Relaxed structures from a DFT study of interstitial Ni in Cu2O (Pn-3m)

They can include metastable forms and reference structures, such as a clean host or a free molecule. Learned potentials proposed many of the starting structures, and made any amorphous part.

A periodic cell (Cu36NiO18, charge +2), relaxed in r2SCAN:
55
Lattice="0 -4.2466 -8.4931 -8.4931 0 4.2466 -4.2466 8.4931 0" pbc="T T T"
O -3.162 0.951 -7.511
O -3.027 -3.093 -7.217
Cu -4.225 -1.993 -6.36
Cu -2.095 -0.095 -6.421
Cu -4.204 2.006 -6.42
Cu -6.308 4.216 -6.208
O -5.383 -0.874 -5.48
O -1.031 -1.135 -5.319
O -5.255 3.019 -5.297
O -9.57 3.226 -5.284
Cu -6.739 -1.977 -4.769
Cu -2.239 -2.059 -4.273
Cu -8.566 -0.098 -4.343
Cu -4.316 0.009 -4.254
Cu -10.631 2.097 -4.287
Cu -4.253 4.204 -4.304
Cu -8.209 -4.14 -4.216
Cu -2.105 1.932 -4.168
Cu -6.36 1.986 -4.244
Cu -8.096 3.78 -4.211
O -7.468 0.905 -3.247
Ni -9.524 5.521 -3.189
O -7.674 5.539 -3.158
O -7.119 -3.086 -3.12
O -3.236 0.959 -3.083
Cu -8.5 2.013 -2.186
Cu -4.33 2.137 -2.167
Cu -6.579 4.36 -2.216
Cu -8.331 -2.111 -2.091
Cu -6.348 0.04 -2.063
Cu -10.854 3.828 -2.073
Cu -4.228 6.436 -2.114
Cu -2.073 0.016 -1.999
Cu -3.944 -1.746 -1.744
O -5.433 3.29 -1.237
O -9.563 2.977 -1.021
O -5.134 7.546 -0.947
O -5.289 -0.828 -0.83
Cu -4.313 4.288 -0.152
Cu -6.398 2.192 -0.104
Cu -8.582 4.235 -0.095
Cu -8.488 -0.032 0.003
Cu -6.329 6.47 -0.026
Cu -2.077 2.145 0.055
Cu -10.643 6.524 0.099
Cu -4.135 0.171 0.187
O -7.555 5.423 0.884
O -7.403 1.1 0.998
O -11.771 5.362 0.978
Cu -6.452 4.375 1.917
Cu -8.565 2.116 2.01
Cu -10.723 4.283 2.042
Cu -6.357 0.081 2.142
Cu -8.586 6.423 2.057
O -9.675 3.16 3.055

A periodic cell (Cu36NiO18, charge +2, atomic moments summing to 2.1 μB), relaxed in r2SCAN:
55
Lattice="0 -4.2466 -8.4931 -8.4931 0 4.2466 -4.2466 8.4931 0" pbc="T T T"
Cu -0.262 -4.123 -8.373
O -3.19 1.028 -7.432
Cu -4.294 -2.132 -6.357
Cu -4.19 2.161 -6.384
Cu -6.368 4.255 -6.372
Cu -2.162 -0.016 -6.34
O -1.094 -1.05 -5.276
O -5.292 -0.996 -5.312
O -9.536 3.146 -5.341
O -5.201 3.28 -5.33
Cu -8.211 4.13 -4.364
Cu -4.215 0.044 -4.255
Cu -10.515 1.852 -4.349
Cu -6.325 2.238 -4.304
Ni -10.604 4.275 -4.265
Cu -2.138 -2.099 -4.203
Cu -8.488 0.002 -4.243
Cu -2.108 2.116 -4.197
Cu -4.137 4.291 -4.208
Cu -6.465 -1.807 -4.137
O -7.448 1.188 -3.284
O -7.43 -3.129 -3.156
O -7.436 5.315 -3.17
O -3.171 1.06 -3.146
Cu -4.319 -2.121 -2.176
Cu -6.431 0.071 -2.224
Cu -8.517 2.17 -2.151
Cu -8.541 -2.095 -2.098
Cu -2.111 -0.025 -2.12
Cu -4.24 2.126 -2.119
Cu -6.353 4.275 -2.122
Cu -4.149 6.375 -2.084
Cu -10.704 4.373 -1.856
O -5.412 -1.041 -1.163
O -5.305 3.19 -1.087
O -5.274 7.425 -1.075
O -9.568 3.176 -1.027
Cu -6.388 2.136 -0.054
Cu -6.339 6.347 -0.051
Cu -8.516 0.031 -0.011
Cu -4.338 -0.039 -0.046
Cu -8.468 4.212 0.006
Cu -4.261 4.22 0.012
Cu -10.602 6.373 -0.004
Cu -2.159 2.018 0.058
O -7.416 1.069 1.022
O -7.399 5.304 1.014
O -3.293 0.985 1.083
O -11.55 5.293 1.149
Cu -6.272 -0.139 1.829
Cu -6.333 4.281 2.091
Cu -8.444 6.36 2.073
Cu -8.453 2.077 2.159
Cu -10.538 4.181 2.22
O -9.525 3.065 3.285

A periodic cell (Cu36NiO18), relaxed in r2SCAN:
55
Lattice="0 -4.2466 -8.4931 -8.4931 0 4.2466 -4.2466 8.4931 0" pbc="T T T"
Cu -0.257 -4.142 -8.369
O -3.168 1.001 -7.436
Cu -2.134 -0.032 -6.35
Cu -4.161 2.16 -6.409
Cu -6.362 4.239 -6.377
Cu -4.322 -2.176 -6.328
O -9.546 3.174 -5.351
O -1.087 -1.08 -5.284
O -5.307 -0.989 -5.325
O -5.18 3.26 -5.343
Cu -8.167 4.134 -4.392
Cu -4.243 0.047 -4.263
Cu -10.506 1.876 -4.348
Cu -6.321 2.234 -4.318
Ni -10.583 4.288 -4.259
Cu -2.122 -2.124 -4.199
Cu -8.494 0.012 -4.236
Cu -2.113 2.108 -4.187
Cu -4.127 4.277 -4.218
Cu -6.49 -1.796 -4.137
O -7.45 1.211 -3.279
O -7.422 -3.148 -3.155
O -3.186 1.048 -3.152
O -7.427 5.32 -3.15
Cu -4.313 -2.109 -2.166
Cu -6.447 0.077 -2.221
Cu -8.523 2.204 -2.162
Cu -8.495 -2.087 -2.112
Cu -2.138 -0.039 -2.118
Cu -4.245 2.12 -2.12
Cu -6.334 4.286 -2.118
Cu -4.157 6.364 -2.091
Cu -10.689 4.362 -1.851
O -5.414 -1.029 -1.166
O -5.302 3.187 -1.083
O -5.285 7.418 -1.092
O -9.556 3.172 -0.987
Cu -6.392 2.134 -0.058
Cu -6.352 6.364 -0.057
Cu -8.52 0.018 -0.029
Cu -4.351 -0.029 -0.036
Cu -8.474 4.23 0.035
Cu -4.238 4.204 0.007
Cu -10.608 6.374 -0.009
Cu -2.158 2.016 0.069
O -7.448 1.082 0.995
O -7.403 5.333 1.027
O -3.294 0.983 1.092
O -11.554 5.284 1.15
Cu -6.3 -0.114 1.833
Cu -6.343 4.296 2.091
Cu -8.449 6.385 2.097
Cu -8.47 2.062 2.171
Cu -10.538 4.186 2.224
O -9.533 3.064 3.29

A periodic cell (Cu36NiO18, charge +1, atomic moments summing to 1.1 μB), relaxed in r2SCAN:
55
Lattice="0 -4.2466 -8.4931 -8.4931 0 4.2466 -4.2466 8.4931 0" pbc="T T T"
Cu -0.251 -4.14 -8.371
O -3.171 1.015 -7.436
Cu -4.17 2.158 -6.398
Cu -6.363 4.243 -6.374
Cu -4.309 -2.163 -6.344
Cu -2.141 -0.026 -6.349
O -1.09 -1.073 -5.283
O -5.304 -1.001 -5.323
O -9.546 3.169 -5.347
O -5.187 3.267 -5.341
Cu -10.509 1.865 -4.357
Cu -8.196 4.148 -4.382
Cu -4.239 0.041 -4.262
Cu -6.324 2.239 -4.317
Ni -10.589 4.279 -4.256
Cu -2.13 -2.114 -4.2
Cu -8.489 0.007 -4.239
Cu -2.111 2.109 -4.191
Cu -4.134 4.279 -4.209
Cu -6.473 -1.812 -4.134
O -7.449 1.204 -3.287
O -7.421 -3.147 -3.154
O -3.187 1.05 -3.154
O -7.433 5.321 -3.153
Cu -4.319 -2.112 -2.164
Cu -6.444 0.078 -2.223
Cu -8.518 2.188 -2.158
Cu -8.509 -2.097 -2.103
Cu -2.133 -0.033 -2.121
Cu -4.243 2.122 -2.12
Cu -6.342 4.282 -2.118
Cu -4.156 6.366 -2.089
Cu -10.692 4.365 -1.838
O -5.42 -1.03 -1.163
O -5.3 3.19 -1.083
O -5.28 7.425 -1.089
O -9.553 3.17 -0.998
Cu -6.388 2.136 -0.055
Cu -6.346 6.363 -0.054
Cu -8.521 0.02 -0.021
Cu -4.345 -0.031 -0.043
Cu -8.468 4.229 0.025
Cu -4.24 4.211 0.007
Cu -10.609 6.374 -0.005
Cu -2.159 2.018 0.067
O -7.443 1.082 1.002
O -7.398 5.327 1.026
O -3.289 0.978 1.089
O -11.553 5.285 1.151
Cu -6.291 -0.116 1.823
Cu -6.337 4.288 2.089
Cu -8.448 6.378 2.09
Cu -8.47 2.073 2.163
Cu -10.535 4.184 2.223
O -9.53 3.066 3.293

A periodic cell (Cu36NiO18), relaxed in r2SCAN:
55
Lattice="0 -4.2466 -8.4931 -8.4931 0 4.2466 -4.2466 8.4931 0" pbc="T T T"
O -3.068 1.064 -7.327
Cu -6.404 4.265 -6.464
Cu -1.964 -0.07 -6.413
Cu -6.291 -0.044 -6.36
Cu -4.245 -2.178 -6.349
Cu -4.228 2.106 -6.321
O -0.944 -1.161 -5.376
O -9.506 3.16 -5.398
O -5.386 3.181 -5.377
O -5.381 -1.219 -5.254
Cu -6.462 -2.31 -4.254
Cu -2.126 -2.156 -4.348
Cu -8.495 0.04 -4.266
Cu -4.415 0.042 -4.319
Cu -6.393 2.106 -4.266
Cu -8.487 4.243 -4.313
Cu -4.398 4.309 -4.296
Cu -10.071 2.097 -3.929
O -3.465 1.396 -3.495
O -7.524 -3.451 -3.278
O -7.375 1.006 -3.154
O -7.427 5.299 -3.238
Cu -2.435 0.307 -2.453
Ni -4.577 6.647 -2.454
Cu -8.476 -2.295 -2.212
Cu -4.402 2.283 -2.183
Cu -10.55 4.162 -2.201
Cu -8.502 6.334 -2.159
Cu -6.339 -0.053 -2.072
Cu -6.33 4.354 -2.058
Cu -8.368 2.115 -2.045
O -1.417 -0.77 -1.424
O -5.284 -1.133 -1.028
O -9.387 3.302 -1.046
O -5.384 3.197 -0.931
Cu -3.787 6.107 -0.463
Cu -0.2 0.031 -0.263
Cu -6.339 6.465 -0.214
Cu -2.158 2.247 -0.095
Cu -10.639 2.348 -0.104
Cu -8.496 0.011 -0.04
Cu -4.232 0.003 -0.037
Cu -8.284 4.356 -0.011
Cu -10.71 6.424 0.025
Cu -6.464 2.106 0.078
Cu -4.19 3.922 0.332
O -3.176 1.127 0.966
O -11.909 5.452 1.008
O -7.558 1.086 1.143
O -7.194 5.396 1.054
Cu -8.616 2.255 2.093
Cu -8.344 6.43 2.061
Cu -6.591 -0.162 2.156
Cu -10.865 4.477 2.185
O -9.658 3.399 3.097

A periodic cell (Cu80NiO40), relaxed in r2SCAN:
121
Lattice="4.2466 8.4931 8.4931 8.4931 -4.2466 8.4931 4.2466 8.4931 -8.4931" pbc="T T T"
Cu 6.359 6.412 -4.228
Cu 6.347 10.601 -4.224
O 5.285 5.349 -3.173
O 5.258 9.547 -3.18
Cu 8.346 6.572 -2.169
Cu 6.327 4.271 -2.109
Cu 4.2 6.406 -2.128
Cu 8.427 10.731 -2.083
Cu 6.304 8.547 -2.04
O 3.082 3.166 -1.028
O 7.357 7.508 -0.938
O 7.387 11.695 -0.924
Cu 8.832 14.557 -0.342
Cu 10.564 6.429 -0.062
Cu 2.041 2.023 -0.021
Cu 6.368 2.149 0.014
Cu 4.194 4.194 0.017
Cu 8.47 4.271 -0.027
Cu 10.598 10.654 0.031
Cu 6.337 6.345 0.053
Cu 8.499 8.504 0.102
Cu 6.341 10.559 0.057
Cu 8.579 12.333 0.383
O 0.984 0.87 0.957
O 9.567 5.318 1.016
O 5.343 1.083 1.108
O 5.294 5.226 1.07
O 5.321 9.46 1.122
O 9.64 9.518 1.133
O 9.695 13.702 1.237
Cu 2.092 -0.091 2.074
Cu 8.634 2.124 2.101
Cu 2.142 4.182 2.103
Cu 6.412 4.204 2.113
Cu 10.632 4.231 2.058
Cu 12.751 6.23 2.057
Cu 4.245 6.329 2.104
Cu 8.521 6.333 2.14
Cu 10.711 8.417 2.141
Cu 6.479 12.724 2.146
Cu 4.265 2.129 2.172
Cu 6.406 8.419 2.181
Cu 8.564 10.54 2.238
Cu 10.717 12.563 2.248
Cu 8.587 14.786 2.26
O 7.516 3.158 3.148
O 11.672 3.164 3.146
O 3.207 -1.033 3.201
O 3.184 3.172 3.231
O 11.781 7.333 3.17
O 7.481 7.374 3.244
O 11.778 11.474 3.272
O 7.454 11.612 3.258
Cu 4.195 0.125 4.232
Cu 6.382 2.199 4.231
Cu 12.701 4.242 4.233
Cu 8.507 4.269 4.225
Cu 10.637 6.356 4.229
Cu 12.677 12.802 4.161
Cu 8.577 0.12 4.308
Cu 10.605 2.183 4.284
Cu 4.137 4.333 4.302
Cu 6.303 6.444 4.311
Cu 12.79 8.424 4.26
Cu 8.504 8.455 4.32
Cu 10.636 10.522 4.349
Cu 6.344 10.605 4.324
Cu 8.494 12.714 4.305
O 13.542 14.169 5.031
O 5.228 1.233 5.285
O 9.511 5.37 5.301
O 5.115 5.494 5.334
O 13.793 9.546 5.311
O 9.533 1.217 5.431
O 9.515 9.532 5.413
O 5.242 9.565 5.356
Ni 3.925 6.667 6.129
Cu 14.58 13.074 6.061
Cu 8.411 -2.049 6.334
Cu 6.286 0.163 6.343
Cu 10.553 0.057 6.438
Cu 8.38 2.292 6.394
Cu 10.564 4.294 6.361
Cu 8.476 6.436 6.384
Cu 12.743 6.398 6.397
Cu 8.432 10.618 6.426
Cu 12.699 10.598 6.354
Cu 6.144 4.469 6.484
Cu 6.217 8.414 6.464
Cu 10.638 8.515 6.467
Cu 14.926 8.62 6.475
O 15.549 11.991 7.13
O 7.326 -0.962 7.356
O 11.628 3.231 7.418
O 7.279 3.344 7.442
O 11.656 11.692 7.411
O 7.448 7.465 7.499
O 11.759 7.487 7.508
Cu 14.816 10.733 8.3
Cu 8.454 -0.006 8.445
Cu 10.613 2.118 8.471
Cu 12.717 4.226 8.516
Cu 8.478 4.299 8.479
Cu 10.701 6.389 8.536
Cu 8.535 8.528 8.521
Cu 12.871 8.557 8.52
Cu 6.82 6.286 8.823
O 9.597 0.976 9.491
O 9.592 5.319 9.547
O 14.004 9.601 9.539
Cu 8.579 1.98 10.639
Cu 10.63 4.22 10.582
Cu 10.723 8.548 10.619
Cu 8.578 6.408 10.658
Cu 12.83 6.359 10.659
O 11.685 3.167 11.643
O 11.854 7.541 11.668
Cu 10.609 6.595 12.629
Cu 10.593 2.119 12.711
Cu 12.712 4.266 12.723
Cu 12.56 4.294 16.747

A periodic cell (Cu80NiO40, charge +1, atomic moments summing to 1.1 μB), relaxed in r2SCAN:
121
Lattice="4.2466 8.4931 8.4931 8.4931 -4.2466 8.4931 4.2466 8.4931 -8.4931" pbc="T T T"
Cu 4.319 8.513 -4.256
Cu 6.394 10.626 -4.258
Cu 6.406 6.345 -4.225
O 5.319 5.291 -3.186
O 5.377 9.55 -3.169
Cu 6.357 4.215 -2.121
Cu 8.501 6.333 -2.12
Cu 4.276 6.375 -2.131
Cu 6.413 8.464 -2.104
Cu 8.54 10.578 -2.113
Cu 6.408 12.741 -2.146
O 3.161 3.26 -1.075
O 7.461 11.66 -1.099
O 7.439 7.371 -1.041
Cu 6.366 2.133 0.023
Cu 8.456 4.224 0.005
Cu 4.236 4.288 -0.003
Cu 6.359 6.346 0.032
Cu 10.613 6.317 0.041
Cu 8.478 8.444 0.024
Cu 6.376 10.637 -0.028
Cu 10.619 10.56 0.021
Cu 8.504 12.697 -0.001
Cu 1.999 2.436 0.12
Cu 12.455 4.353 0.104
O 5.295 9.611 1.043
O 1.039 1.088 1.094
O 5.318 1.08 1.099
O 5.274 5.322 1.103
O 9.504 5.283 1.082
O 9.513 9.535 1.073
O 9.58 13.73 1.066
Cu 4.214 2.143 2.117
Cu 8.48 2.138 2.122
Cu 6.331 4.244 2.145
Cu 10.644 4.258 2.1
Cu 4.195 6.409 2.113
Cu 8.44 6.363 2.119
Cu 6.323 8.515 2.1
Cu 8.46 10.61 2.128
Cu 8.549 14.866 2.084
Cu 12.717 6.425 2.155
Cu 10.569 8.501 2.157
Cu 10.589 12.671 2.171
Cu 2.042 0.134 2.397
O 11.765 3.23 3.138
O 3.202 -1.046 3.231
O 3.156 3.232 3.159
O 7.395 3.171 3.187
O 7.366 7.431 3.16
O 11.657 7.478 3.223
O 7.419 11.692 3.186
O 11.627 11.621 3.26
Cu 8.522 0.02 4.233
Cu 10.679 2.174 4.185
Cu 4.245 4.247 4.245
Cu 8.492 4.217 4.217
Cu 10.617 6.37 4.245
Cu 6.328 10.64 4.222
Cu 8.491 12.739 4.247
Cu 4.3 -0.038 4.303
Cu 6.397 2.086 4.283
Cu 6.346 6.361 4.252
Cu 8.417 8.469 4.253
Cu 12.74 8.523 4.273
Cu 10.546 10.563 4.307
Cu 12.704 12.716 4.266
O 9.596 1.122 5.235
O 5.336 5.263 5.329
O 9.573 5.264 5.266
O 5.287 9.54 5.262
O 13.84 9.566 5.302
O 13.797 13.783 5.285
O 5.377 1.005 5.364
O 9.465 9.503 5.355
Cu 6.449 8.36 6.094
Cu 10.643 0.074 6.316
Cu 10.659 4.238 6.33
Cu 8.52 6.327 6.334
Cu 14.857 12.708 6.331
Cu 8.513 -2.174 6.401
Cu 6.421 -0.064 6.432
Cu 8.531 2.113 6.357
Cu 6.39 4.192 6.397
Cu 4.28 6.352 6.374
Cu 12.797 6.372 6.364
Cu 10.59 8.472 6.386
Cu 8.436 10.61 6.408
Cu 12.756 10.599 6.369
O 11.717 3.206 7.414
O 7.458 7.412 7.398
O 11.736 7.452 7.403
O 11.672 11.645 7.42
O 15.921 11.66 7.397
O 7.472 -1.127 7.502
O 7.449 3.112 7.453
Cu 6.494 6.073 8.375
Cu 10.623 6.424 8.446
Cu 8.792 8.386 8.385
Cu 8.511 0.005 8.515
Cu 10.612 2.186 8.473
Cu 8.476 4.247 8.473
Cu 12.751 4.294 8.467
Ni 6.378 8.504 8.492
Cu 12.781 8.51 8.482
Cu 14.87 10.606 8.47
O 9.534 1.143 9.537
O 9.515 5.382 9.482
O 13.808 9.584 9.562
Cu 10.591 0.057 10.588
Cu 8.451 2.142 10.632
Cu 10.564 4.316 10.551
Cu 8.472 6.425 10.585
Cu 12.728 6.402 10.619
Cu 14.875 8.521 10.613
Cu 10.622 8.522 10.66
O 11.606 3.244 11.619
O 11.678 7.444 11.707
Cu 10.589 2.161 12.7
Cu 12.683 4.286 12.682
Cu 10.613 6.368 12.742

A periodic cell (Cu36NiO18), relaxed in r2SCAN:
55
Lattice="0 -4.2466 -8.4931 -8.4931 0 4.2466 -4.2466 8.4931 0" pbc="T T T"
Cu -4.31 4.166 -8.173
O -3.217 1.155 -7.475
Cu -2.182 0.041 -6.453
Cu -4.238 -2.106 -6.433
Cu -4.306 2.167 -6.397
Cu -6.35 4.294 -6.411
O -5.374 -1.106 -5.383
O -1.135 -1.023 -5.398
O -5.376 3.188 -5.309
O -9.482 3.276 -5.241
Cu -6.39 -2.156 -4.265
Cu -2.154 -2.034 -4.252
Cu -4.359 -0.015 -4.315
Cu -8.503 0.1 -4.244
Cu -6.412 2.144 -4.225
Cu -2.174 2.094 -4.212
Cu -10.624 2.239 -4.242
Cu -4.29 4.208 -4.244
Cu -8.45 4.345 -4.177
O -3.321 1.038 -3.235
O -7.371 -3.16 -3.083
O -7.447 1.104 -3.136
O -7.428 5.44 -3.12
Cu -4.325 2.144 -2.182
Cu -8.495 -2.084 -2.123
Cu -6.428 0.022 -2.057
Cu -8.505 2.137 -2.051
Cu -6.359 4.348 -2.103
Cu -4.274 -2.041 -2.039
Cu -2.425 -0.053 -2.027
Cu -10.573 4.281 -2.015
Cu -4.388 6.189 -2.035
O -5.307 3.236 -1.089
O -5.368 -1.016 -0.973
O -9.561 3.171 -0.967
O -5.332 7.507 -1.032
Cu -8.432 0.086 -0.254
Cu -2.041 2.202 -0.066
Cu -4.236 4.324 -0.065
Cu -4.235 0.062 0.018
Cu -6.354 2.217 0.015
Cu -8.495 4.283 0.043
Cu -6.414 6.493 0.048
Cu -10.692 6.399 0.05
O -7.4 1.077 1.012
O -3.102 1.152 1.002
O -11.749 5.285 1.056
O -7.453 5.398 1.077
Cu -8.334 2.47 1.947
Cu -6.08 0.132 2.019
Cu -10.635 4.298 2.112
Cu -6.414 4.26 2.085
Ni -8.499 0.108 2.165
Cu -8.465 6.449 2.185
O -9.504 3.304 3.134

A periodic cell (Cu80NiO40), relaxed in r2SCAN:
121
Lattice="4.2466 8.4931 8.4931 8.4931 -4.2466 8.4931 4.2466 8.4931 -8.4931" pbc="T T T"
Cu 6.363 6.364 -4.233
Cu 6.322 10.635 -4.203
O 5.32 5.279 -3.184
O 5.266 9.567 -3.145
Cu 2.116 4.225 -2.168
Cu 8.51 6.387 -2.153
Cu 6.371 4.22 -2.105
Cu 4.26 6.311 -2.089
Cu 6.365 8.515 -2.124
Cu 8.479 10.66 -2.145
Cu 6.389 12.761 -2.14
O 3.182 3.144 -1.144
O 7.453 7.454 -1.101
O 7.429 11.703 -1.047
Cu 4.359 4.292 -0.275
Cu 2.138 2.142 -0.008
Cu 6.359 2.122 0.006
Cu 8.509 4.247 0.017
Cu 6.409 6.403 -0.013
Cu 10.62 6.396 -0.039
Cu 4.269 8.471 0.037
Cu 8.493 8.505 -0.019
Cu 6.367 10.642 0.003
Cu 10.609 10.592 0.024
Cu 8.489 12.746 0.028
O 5.302 1.009 1.022
O 5.346 5.302 1.016
O 9.6 5.322 1.044
O 1.074 1.111 1.083
O 9.532 9.539 1.076
O 5.309 9.589 1.066
O 9.563 13.793 1.089
Cu 6.659 4.326 2.012
Cu 4.373 6.643 2.001
Cu 2.139 0.036 2.132
Cu 8.556 2.121 2.138
Ni 4.253 4.257 2.131
Cu 10.657 4.269 2.114
Cu 8.486 6.341 2.098
Cu 12.74 6.405 2.15
Cu 6.346 8.473 2.107
Cu 10.581 8.476 2.146
Cu 8.466 10.61 2.116
Cu 6.378 12.748 2.1
Cu 8.513 14.868 2.139
Cu 4.137 1.859 2.204
Cu 10.611 12.734 2.158
O 3.162 -1.07 3.19
O 3.165 3.168 3.213
O 7.529 3.194 3.207
O 11.699 3.199 3.184
O 7.401 7.384 3.156
O 11.646 7.431 3.217
O 7.422 11.687 3.173
O 11.672 11.685 3.225
Cu 4.23 0.034 4.203
Cu 8.493 0.033 4.235
Cu 10.635 2.133 4.238
Cu 6.374 2.172 4.213
Cu 6.362 6.327 4.249
Cu 8.475 8.443 4.204
Cu 12.752 8.5 4.237
Cu 6.373 10.623 4.241
Cu 10.61 10.597 4.247
Cu 8.496 12.734 4.235
Cu 8.562 4.224 4.312
Cu 12.736 4.252 4.266
Cu 10.629 6.359 4.304
Cu 12.749 12.745 4.263
Cu 4.151 4.156 4.529
O 5.281 1.118 5.256
O 9.565 1.081 5.295
O 9.548 9.497 5.258
O 5.316 9.574 5.314
O 13.819 9.577 5.286
O 13.821 13.807 5.304
O 5.326 5.317 5.388
O 9.605 5.285 5.385
Cu 8.488 -2.093 6.346
Cu 6.341 0.039 6.302
Cu 8.473 10.565 6.294
Cu 8.508 2.114 6.384
Cu 10.655 4.214 6.448
Cu 6.398 4.251 6.422
Cu 8.493 6.338 6.396
Cu 4.282 6.406 6.424
Cu 12.712 6.378 6.418
Cu 6.356 8.481 6.358
Cu 10.594 8.468 6.359
Cu 12.765 10.629 6.367
Cu 14.888 12.77 6.378
O 7.393 -1.028 7.367
O 7.401 7.406 7.414
O 7.434 3.146 7.457
O 11.713 3.128 7.486
O 11.652 7.45 7.46
O 11.698 11.667 7.45
O 15.944 11.725 7.455
Cu 8.434 0.03 8.444
Cu 8.505 -4.202 8.523
Cu 10.617 2.08 8.533
Cu 8.491 4.214 8.512
Cu 6.357 6.358 8.501
Cu 10.594 6.374 8.508
Cu 8.489 8.454 8.455
Cu 12.733 8.511 8.493
Cu 14.88 10.641 8.484
O 9.47 1.059 9.549
O 13.823 9.563 9.524
O 9.529 5.308 9.556
Cu 8.446 2.137 10.616
Cu 10.603 4.287 10.636
Cu 8.465 6.359 10.622
Cu 12.737 6.402 10.615
Cu 10.615 8.469 10.585
Cu 10.342 -0.091 10.724
O 11.688 3.242 11.672
O 11.678 7.456 11.682
Cu 10.652 2.132 12.714
Cu 12.728 4.292 12.748
Cu 10.624 6.384 12.736

A periodic cell (Cu36NiO18), relaxed in r2SCAN:
55
Lattice="0 -4.2466 -8.4931 -8.4931 0 4.2466 -4.2466 8.4931 0" pbc="T T T"
O -3.233 0.9 -7.397
Cu -2.079 -0.076 -6.356
Cu -4.186 2.068 -6.359
Cu -4.323 -2.123 -6.322
Cu -6.366 4.193 -6.289
O -0.934 -1.053 -5.301
O -5.357 -0.969 -5.324
O -9.589 3.138 -5.266
O -5.169 3.203 -5.316
Cu -8.661 4.586 -4.373
Cu -10.82 2.074 -4.27
Cu -6.348 -2.097 -4.242
Cu -2.02 -2.078 -4.243
Cu -4.251 -0.001 -4.214
Ni -8.386 2.208 -4.187
Cu -12.627 4.18 -4.159
Cu -4.159 4.257 -4.215
Cu -8.417 -0.231 -4.13
Cu -5.992 2.017 -4.133
Cu -2.127 2.023 -4.12
O -7.387 5.37 -3.253
O -7.341 1.026 -3.182
O -7.313 -3.221 -3.134
O -3.163 0.947 -3.066
Cu -6.418 4.182 -2.236
Cu -8.368 -2.128 -2.104
Cu -6.307 -0.03 -2.084
Cu -4.266 2.043 -2.085
Cu -10.555 4.134 -2.099
Cu -8.435 6.361 -2.131
Cu -2.069 -0.068 -2.015
Cu -4.166 6.35 -2.049
Cu -8.339 1.928 -1.812
O -5.376 3.147 -1.123
O -5.269 -1.125 -1.045
O -9.592 3.038 -0.982
O -5.222 7.396 -0.976
Cu -8.41 0.029 0.037
Cu -6.401 2.118 0
Cu -4.317 4.144 0
Cu -8.536 4.171 -0.016
Cu -6.353 6.322 -0.022
Cu -4.251 -0.079 0.078
Cu -2.199 2.019 0.104
Cu -10.556 6.329 0.054
O -7.487 5.294 0.97
O -11.609 5.286 1.137
O -3.249 0.986 1.195
O -7.41 1.1 1.154
Cu -8.627 6.414 1.909
Cu -6.437 4.3 2.099
Cu -6.343 0.055 2.21
Cu -8.529 2.086 2.22
Cu -10.616 4.192 2.234
O -9.621 3.073 3.306
